Computed properties of Ni3Si5As (P3m1)

The starting structure is that of NiSi2 (Fm-3m), with 1/6 of the Si replaced by As in one ordered arrangement.

The geometry is from PBEsol (VASP, 450 eV cutoff) under symmetry constraints. Values from the machine-learned potential SevenNet-0 follow a separate relaxation.

Computing times, on virtual CPUs of a shared server
Method | k-points | One run
PBEsol (VASP) | 10×10×4 | not given
r2SCAN (GPAW) | 10×10×4 | 3.7 min on 8 CPUs
SevenNet-0 | n/a | under 1 s on 1 CPU
One run is the wall time to compute the 9-atom cell from scratch, at fixed geometry with those k-points, plus any analysis of its bands, orbitals and charges, which differs between methods.

The density of states is a broadened average over interpolated bands, and can be 20% or more from the value at the Fermi level itself. The properties listed below are for a state with no moment on Ni.

The crystal is trigonal (P3m1). Its primitive cell in extended XYZ format, in Å:
9
Lattice="3.8113 0 0 -1.9056 3.3007 0 0 0 9.7886" pbc="T T T"
Si 1.906 1.1 0.804
Si 0 0 2.285
Si 1.906 1.1 5.867
Si 0 0 7.412
Si 0 2.2 8.963
Ni 0 0 9.748
Ni 1.906 1.1 3.099
Ni 0 2.2 6.662
As 0 2.2 4.103

At 0 K, SevenNet-0 finds it unstable against strain.

Method | Formation energy (eV/atom) | Volume per atom (Å³) | Density of states at E_F (states/eV per atom)
PBEsol | −0.370 | 13.68 | 0.24
SevenNet-0 | −0.341 | 13.89 | n/a

It has no band gap in PBEsol. The tight-binding model GFN1-xTB has no result, as it relaxes the parent to another structure.